Relaxed structures: SnTiO3

Sheets with different numbers of (0001) layers were taken from layered SnTiO3, stacked as in the bulk. Indices refer to the conventional cell of the ordered crystal (R-3). Each sheet stands free in vacuum, and its atoms and in-plane lattice relaxed.

SnTiO3 (R-3), relaxed in r2SCAN+rVV10 (our DFT code):
{"group": "R-3", "cell": {"a": 5.061, "c": 20.536}, "sites": [["O", "18f", 0.0011, 0.3554, 0.5519], ["Sn", "6c", 0, 0, 0.393], ["Ti", "6c", 0, 0, 0.1701]]}

SnTiO3 (R-3), relaxed in rVV10 (our DFT code):
{"group": "R-3", "cell": {"a": 5.152, "c": 20.462}, "sites": [["O", "18f", 0.0008, 0.3588, 0.5529], ["Sn", "6c", 0, 0, 0.3915], ["Ti", "6c", 0, 0, 0.1717]]}

SnTiO3 (R-3), relaxed in optPBE-vdW (VASP):
{"group": "R-3", "cell": {"a": 5.146, "c": 21.222}, "sites": [["O", "18f", 0.0006, 0.6426, 0.5509], ["Sn", "6c", 0, 0, 0.3953], ["Ti", "6c", 0, 0, 0.171]]}

A sheet of SnTiO3 (R-3), 1 layer, relaxed in r2SCAN+rVV10 (our DFT code):
10
Lattice="5.0563 0 0 -2.5281 4.3789 0 0 0 17.4423" pbc="T T F"
Sn 0 2.919 6.521
O 3.426 0.094 7.654
O 0.897 1.365 7.654
O 3.262 2.92 7.654
Ti 0 0 8.729
Ti 2.528 1.46 8.713
O 1.631 0.095 9.789
O 4.159 1.366 9.789
O 1.794 2.919 9.789
Sn 0 2.919 10.922

A sheet of SnTiO3 (R-3), 1 layer, relaxed in rVV10 (our DFT code):
10
Lattice="5.1431 0 0 -2.5715 4.454 0 0 0 17.4423" pbc="T T F"
Sn 0 2.97 6.5
O 3.493 0.111 7.64
O 0.921 1.374 7.64
O 3.301 2.97 7.64
Ti 0 0 8.727
Ti 2.572 1.485 8.715
O 1.651 0.111 9.803
O 4.222 1.374 9.803
O 1.842 2.969 9.803
Sn 0 2.97 10.942

A sheet of SnTiO3 (R-3), 1 layer, relaxed in optPBE-vdW (VASP):
10
Lattice="5.1319 0 0 -2.5659 4.4443 0 0 0 17.4423" pbc="T T F"
Sn 0 2.963 6.493
O 3.483 0.106 7.641
O 0.916 1.375 7.641
O 3.299 2.963 7.641
Ti 0 0 8.732
Ti 2.566 1.482 8.711
O 1.65 0.107 9.801
O 4.215 1.376 9.801
O 1.833 2.963 9.801
Sn 0 2.963 10.949

A sheet of SnTiO3 (R-3), 2 layers, relaxed in r2SCAN+rVV10 (our DFT code):
20
Lattice="5.0585 0 0 -2.5292 4.3809 0 0 0 24.2642" pbc="T T F"
Sn 0.003 2.921 6.5
O 3.431 0.093 7.633
O 0.897 1.365 7.633
O 3.266 2.924 7.633
Ti 2.532 1.461 8.646
Ti 0.002 0 8.754
O 1.637 0.097 9.767
O 4.16 1.367 9.767
O 1.798 2.917 9.767
Sn 0.002 2.921 10.899
Sn 5.057 0.001 13.365
O 3.261 0.004 14.497
O 0.899 1.554 14.497
O 3.422 2.825 14.497
Ti -0.002 2.921 15.51
Ti 2.528 1.461 15.619
O -0.897 1.556 16.631
O 1.628 2.829 16.631
O -0.737 4.379 16.631
Sn 5.057 0.001 17.764

A sheet of SnTiO3 (R-3), 2 layers, relaxed in rVV10 (our DFT code):
20
Lattice="5.1482 0 0 -2.5741 4.4586 0 0 0 24.2642" pbc="T T F"
Sn 0.002 2.972 6.489
O 3.499 0.108 7.628
O 0.921 1.376 7.628
O 3.308 2.975 7.628
Ti 2.576 1.486 8.605
Ti 0.002 0 8.815
O 1.656 0.114 9.794
O 4.225 1.376 9.794
O 1.847 2.969 9.794
Sn 0.002 2.973 10.934
Sn 5.147 0.001 13.33
O 3.302 0.004 14.47
O 0.924 1.597 14.47
O 3.493 2.86 14.47
Ti -0.001 2.973 15.449
Ti 2.573 1.487 15.659
O -0.92 1.597 16.637
O 1.65 2.865 16.636
O -0.733 4.457 16.636
Sn 5.147 0.001 17.776

A sheet of SnTiO3 (R-3), 2 layers, relaxed in optPBE-vdW (VASP):
20
Lattice="5.138 0 0 -2.569 4.4495 0 0 0 24.2642" pbc="T T F"
Sn -0.001 2.967 6.316
O 3.487 0.105 7.463
O 0.914 1.378 7.463
O 3.303 2.969 7.463
Ti 2.568 1.484 8.458
Ti 5.137 0.001 8.63
O 1.651 0.11 9.626
O 4.216 1.377 9.626
O 1.837 2.965 9.626
Sn -0.001 2.967 10.77
Sn 0.002 0 13.494
O 3.302 0.003 14.638
O 0.923 1.59 14.638
O 3.487 2.857 14.638
Ti 0.002 2.966 15.634
Ti 2.571 1.483 15.806
O -0.914 1.589 16.801
O 1.652 2.862 16.801
O -0.733 4.448 16.801
Sn 0.002 0 17.948
